Computed properties of Hf2Ta3Pt (R-3m)

Hf2Ta3Pt was built from Hf2V3Pt (R-3m) by replacing V by Ta.

How was it computed?
Our DFT code relaxed the cell in r2SCAN, with our DFT code's soft PAW datasets, plane waves to 500 eV, Gaussian smearing of 0.1 eV. A copy was also relaxed with the hybrid HSE06 (our DFT code), PBEsol (our DFT code) and the machine-learned potential PET-OMat-S.

Computing times, on virtual CPUs of a shared AMD EPYC server
Method | k-points | One run
r2SCAN (our DFT code) | 8×8×8 | 46 s on 1 CPU
PBEsol (our DFT code) | 8×8×8 | 32 s on 1 CPU
MS2 (VASP) | 8×8×8 | not given
mBEEF (VASP) | 8×8×8 | not given
HSE06 (our DFT code) | 7×7×7 | 49 s on 6 CPUs
PET-OMat-S | n/a | under 1 s on 1 CPU
One run is the wall time to compute the 6-atom cell from scratch, at fixed geometry with those k-points, plus any analysis of its bands, orbitals and charges, which differs between methods.

HSE06 tends to make a metal's bands too wide and its moments too large, so a GGA is often nearer to measurement. The density of states is a broadened average over interpolated bands, and can be 20% or more from the value at the Fermi level itself.

What does the calculation predict?
Property | r2SCAN | HSE06 | PBEsol | PET-OMat-S
Formation energy (eV/atom) | −0.378 | −0.400 | −0.353 | −0.325
Volume per atom (Å³) | 19.10 | 19.17 | 18.72 | 19.38
Bulk modulus (GPa) | n/a | 187 | 190 | 161
Density of states at E_F (states/eV per atom) | 0.66 | 0.59 | 0.69 | n/a
Shear modulus (GPa) | n/a | 83 | 81 | 53
Debye temperature from elasticity (K) | n/a | 285 | 281 | 229
Highest phonon at Γ (cm⁻¹) | 245 | 242 | 250 | 244

It has no band gap in r2SCAN, and the states at the Fermi level are mainly Ta d and Hf d. It has none in HSE06 either.

What is known of its stability?
At 0 K, r2SCAN finds no imaginary vibration at the zone centre.

Where are the atoms?
Trigonal, R-3m (No. 166, hexagonal axes), with a = 5.429 Å, c = 13.468 Å
Ta 9d (0, 1/2, 1/2)
Hf 6c (0, 0, 0.3737)
Pt 3a (0, 0, 0)